Relaxed structures: NbMnP

A uniaxial stress strained NbMnP along [010]. Positive strain is tensile. Indices refer to the conventional cell of the ordered crystal (Pnma). The atoms and the rest of the lattice relaxed, so that the only stress is the imposed one.

NbMnP (Pnma), spin-polarized, relaxed in PBE (VASP):
{"group": "Pnma", "cell": {"a": 6.167, "b": 3.575, "c": 7.15}, "sites": [["Mn", "4c", 0.1405, 0.25, 0.5585], ["Nb", "4c", 0.0283, 0.25, 0.1743], ["P", "4c", 0.228, 0.75, 0.3724]]}

NbMnP (Pnma), -1% uniaxial strain along [010], spin-polarized, relaxed in PBE (VASP):
{"group": "Pnma", "cell": {"a": 6.199, "b": 3.54, "c": 7.183}, "sites": [["Mn", "4c", 0.1403, 0.25, 0.5593], ["Nb", "4c", 0.0291, 0.25, 0.1733], ["P", "4c", 0.2284, 0.75, 0.3717]]}

NbMnP (Pnma), -2% uniaxial strain along [010], spin-polarized, relaxed in PBE (VASP):
{"group": "Pnma", "cell": {"a": 6.233, "b": 3.504, "c": 7.214}, "sites": [["Mn", "4c", 0.1403, 0.25, 0.5604], ["Nb", "4c", 0.0296, 0.25, 0.1723], ["P", "4c", 0.2286, 0.75, 0.3713]]}

NbMnP (Pnma), -3% uniaxial strain along [010], spin-polarized, relaxed in PBE (VASP):
{"group": "Pnma", "cell": {"a": 6.264, "b": 3.468, "c": 7.239}, "sites": [["Mn", "4c", 0.1405, 0.25, 0.5613], ["Nb", "4c", 0.03, 0.25, 0.1714], ["P", "4c", 0.2286, 0.75, 0.3712]]}

NbMnP (Pnma), -3% uniaxial strain along [010], other dimensions held, spin-polarized, relaxed in PBE (VASP):
{"group": "Pnma", "cell": {"a": 6.167, "b": 3.468, "c": 7.15}, "sites": [["Mn", "4c", 0.1409, 0.25, 0.5608], ["Nb", "4c", 0.0293, 0.25, 0.1724], ["P", "4c", 0.2281, 0.75, 0.3716]]}
